InCu2Sn (P-6m2)

InCu2Sn was derived from AgCu2Sn (P-6m2; itself made from AuSn by substitution) by replacing Ag by In.

How was it computed?
The geometry is from PBEsol (420 eV cutoff) under symmetry constraints. Values from the machine-learned potential PET-OMat-S follow a separate relaxation.

Computing times, on virtual CPUs of a shared Intel Xeon (Granite Rapids) server
Method | k-points | One run
PBEsol | 11×11×8 | 74 s on 1 CPU
r2SCAN | 11×11×8 | 60 s on 1 CPU
PET-OMat-S | n/a | under 1 s on 1 CPU
One run is the wall time to compute the 4-atom cell from scratch, at fixed geometry with those k-points, plus any analysis of its bands, orbitals and charges, which differs between methods.

The plasma energy is the unscreened one, from the bands' slopes on the Fermi surface, which was sampled on a fine grid of its own, and not on the k-mesh. It is not the plasmon's energy, which is shifted by transitions between bands. Among metals that have been measured, Drude fits to optical data mostly come within 10% of such values for simple and noble metals. They are up to about 40% lower for transition metals and their compounds, and lower still for strongly correlated ones. The mean over directions is a root mean square. The resistivity is only the part that phonons cause in a perfect, ordered crystal, by the Boltzmann equation with harmonic phonons and no thermal expansion. In tests, half of 39 compounds measured 1.2 to 2 times PBEsol's, in part from their defects. A third measured more, carbides often several times as much, and a few somewhat less. The mean over directions is the inverse of the mean conductivity, and is near a polycrystal's value.

Where are the atoms?
{"space_group": "P-6m2 (No. 187)", "abc_angstrom": [4.083, 4.083, 5.017], "angles": [90, 90, 120], "sites": [["Cu", "2g", 0, 0, 0.249], ["In", "1f", 0.6667, 0.3333, 0.5], ["Sn", "1c", 0.3333, 0.6667, 0]]}

What is known of its stability?
At 0 K, PBEsol finds no imaginary vibration in a supercell of 108 atoms.

What does the calculation predict?
Method | Formation energy (eV/atom) | Volume per atom (Å³) | Resistivity from phonons at 300 K (mean over directions), in μΩ cm | Drude plasma energy (mean over directions), in eV
PBEsol | −0.025 | 18.11 | 5.92 | 7.88
PET-OMat-S | −0.007 | 19.20 | n/a | n/a

It has no band gap in PBEsol.